Relaxed structures: In2S2Se

Biaxial strain was applied to In2S2Se in the (001) plane. Positive strain is tensile. Indices refer to the conventional cell of the ordered crystal (Cc). The atoms and the rest of the lattice relaxed, so that the only stress is the imposed one.

In2S2Se (Cc), -1.5% biaxial strain in the (001) plane, relaxed in PBEsol (GPAW):
{"group": "Cc", "cell": {"a": 11.363, "b": 6.591, "c": 7.082, "beta": 121.31}, "sites": [["In", "4a", 0.1043, 0.2701, 0.063], ["In", "4a", 0.3989, 0.2609, 0.9363], ["S", "4a", 0.3515, 0.3954, 0.2518], ["S", "4a", 0.4946, 0.0455, 0.7454], ["Se", "4a", 0.1506, 0.0957, 0.7535]]}

In2S2Se (Cc), -3% biaxial strain in the (001) plane, relaxed in PBEsol (GPAW):
{"group": "Cc", "cell": {"a": 11.19, "b": 6.491, "c": 7.132, "beta": 120.55}, "sites": [["In", "4a", 0.0993, 0.2384, 0.559], ["In", "4a", 0.3973, 0.2295, 0.4417], ["S", "4a", 0.0059, 0.4534, 0.7552], ["S", "4a", 0.149, 0.1046, 0.2481], ["Se", "4a", 0.3484, 0.4055, 0.746]]}

In2S2Se (Cc), -4.5% biaxial strain in the (001) plane, relaxed in PBEsol (GPAW):
{"group": "Cc", "cell": {"a": 11.017, "b": 6.391, "c": 7.186, "beta": 119.78}, "sites": [["In", "4a", 0.0971, 0.2374, 0.5532], ["In", "4a", 0.3993, 0.2288, 0.4476], ["S", "4a", 0.0068, 0.4513, 0.7561], ["S", "4a", 0.1498, 0.1043, 0.2479], ["Se", "4a", 0.347, 0.4073, 0.7452]]}

In2S2Se (Cc), -4.5% biaxial strain in the (001) plane, other dimensions held, relaxed in PBEsol (GPAW):
{"group": "Cc", "cell": {"a": 11.017, "b": 6.391, "c": 6.948, "beta": 120.89}, "sites": [["In", "4a", 0.0999, 0.2382, 0.5615], ["In", "4a", 0.3966, 0.2294, 0.4393], ["S", "4a", 0.0071, 0.4539, 0.7568], ["S", "4a", 0.1485, 0.1056, 0.2469], ["Se", "4a", 0.3479, 0.4063, 0.7456]]}
